Relaxed structures: CaRhCoP2

Hydrostatic pressure was applied to CaRhCoP2. The atoms and the lattice relaxed at each pressure.

CaRhCoP2 (I-4m2), spin-polarized, relaxed in r2SCAN (VASP):
{"group": "I-4m2", "cell": {"a": 3.965, "c": 9.542}, "sites": [["Ca", "2a", 0, 0, 0], ["Co", "2c", 0, 0.5, 0.25], ["P", "4e", 0, 0, 0.3757], ["Rh", "2d", 0, 0.5, 0.75]]}

CaRhCoP2 (I-4m2), at 4 GPa, spin-polarized, relaxed in r2SCAN (VASP):
{"group": "I-4m2", "cell": {"a": 3.927, "c": 9.436}, "sites": [["Ca", "2a", 0, 0, 0], ["Co", "2c", 0, 0.5, 0.25], ["P", "4e", 0, 0, 0.3776], ["Rh", "2d", 0, 0.5, 0.75]]}

CaRhCoP2 (I-4m2), at 4 GPa, spin-polarized, relaxed in PBEsol (VASP):
{"group": "I-4m2", "cell": {"a": 3.855, "c": 9.471}, "sites": [["Ca", "2a", 0, 0, 0], ["Co", "2c", 0, 0.5, 0.25], ["P", "4e", 0, 0, 0.3807], ["Rh", "2d", 0, 0.5, 0.75]]}

CaRhCoP2 (I-4m2), at 8 GPa, spin-polarized, relaxed in r2SCAN (VASP):
{"group": "I-4m2", "cell": {"a": 3.892, "c": 9.36}, "sites": [["Ca", "2a", 0, 0, 0], ["Co", "2c", 0, 0.5, 0.25], ["P", "4e", 0, 0, 0.3789], ["Rh", "2d", 0, 0.5, 0.75]]}

CaRhCoP2 (I-4m2), at 8 GPa, spin-polarized, relaxed in PBEsol (VASP):
{"group": "I-4m2", "cell": {"a": 3.822, "c": 9.404}, "sites": [["Ca", "2a", 0, 0, 0], ["Co", "2c", 0, 0.5, 0.25], ["P", "4e", 0, 0, 0.3818], ["Rh", "2d", 0, 0.5, 0.75]]}

CaRhCoP2 (I-4m2), at 12 GPa, spin-polarized, relaxed in r2SCAN (VASP):
{"group": "I-4m2", "cell": {"a": 3.858, "c": 9.3}, "sites": [["Ca", "2a", 0, 0, 0], ["Co", "2c", 0, 0.5, 0.25], ["P", "4e", 0, 0, 0.3801], ["Rh", "2d", 0, 0.5, 0.75]]}

CaRhCoP2 (I-4m2), at 12 GPa, spin-polarized, relaxed in PBEsol (VASP):
{"group": "I-4m2", "cell": {"a": 3.794, "c": 9.352}, "sites": [["Ca", "2a", 0, 0, 0], ["Co", "2c", 0, 0.5, 0.25], ["P", "4e", 0, 0, 0.3825], ["Rh", "2d", 0, 0.5, 0.75]]}

CaRhCoP2 (I-4m2), at 16 GPa, spin-polarized, relaxed in r2SCAN (VASP):
{"group": "I-4m2", "cell": {"a": 3.824, "c": 9.259}, "sites": [["Ca", "2a", 0, 0, 0], ["Co", "2c", 0, 0.5, 0.25], ["P", "4e", 0, 0, 0.3813], ["Rh", "2d", 0, 0.5, 0.75]]}

CaRhCoP2 (I-4m2), at 16 GPa, spin-polarized, relaxed in PBEsol (VASP):
{"group": "I-4m2", "cell": {"a": 3.767, "c": 9.306}, "sites": [["Ca", "2a", 0, 0, 0], ["Co", "2c", 0, 0.5, 0.25], ["P", "4e", 0, 0, 0.3832], ["Rh", "2d", 0, 0.5, 0.75]]}
